Relaxed structures: BaCuN

In BaCuN, every Cu atom was replaced by Ag or Au. Each began in the structure of BaCuN, and the atoms and the lattice relaxed within its symmetry.

BaCuN (C2/c), relaxed in r2SCAN (VASP):
{"group": "C2/c", "cell": {"a": 14.398, "b": 5.571, "c": 9.5, "beta": 102.85}, "sites": [["Ba", "4e", 0, 0.2812, 0.25], ["Ba", "8f", 0.1685, 0.2389, 0.6291], ["Cu", "4c", 0.25, 0.25, 0], ["Cu", "8f", 0.0743, 0.2323, 0.9407], ["N", "4a", 0, 0, 0], ["N", "8f", 0.1589, 0.4585, 0.8932]]}

BaCuN (C2/c), relaxed in PBEsol (VASP):
{"group": "C2/c", "cell": {"a": 14.261, "b": 5.511, "c": 9.373, "beta": 102.86}, "sites": [["Ba", "4e", 0, 0.2812, 0.25], ["Ba", "8f", 0.169, 0.2378, 0.6292], ["Cu", "4c", 0.25, 0.25, 0], ["Cu", "8f", 0.0733, 0.2344, 0.9393], ["N", "4a", 0, 0, 0], ["N", "8f", 0.159, 0.4612, 0.8924]]}

BaAgN (C2/c), relaxed in PBEsol (VASP):
{"group": "C2/c", "cell": {"a": 15.095, "b": 5.762, "c": 9.381, "beta": 104.35}, "sites": [["Ag", "4c", 0.25, 0.25, 0], ["Ag", "8f", 0.0668, 0.2623, 0.9247], ["Ba", "4e", 0, 0.2559, 0.25], ["Ba", "8f", 0.1681, 0.2378, 0.6254], ["N", "4a", 0, 0, 0], ["N", "8f", 0.1616, 0.4977, 0.3792]]}

BaAuN (C2/c), unstable to distortion according to a learned potential, relaxed in PBEsol (VASP):
{"group": "C2/c", "cell": {"a": 15.5, "b": 5.664, "c": 9.364, "beta": 103.67}, "sites": [["Au", "4c", 0.25, 0.25, 0], ["Au", "8f", 0.0671, 0.2616, 0.9284], ["Ba", "4e", 0, 0.2622, 0.25], ["Ba", "8f", 0.1643, 0.237, 0.6259], ["N", "4a", 0, 0, 0], ["N", "8f", 0.1599, 0.4958, 0.8823]]}
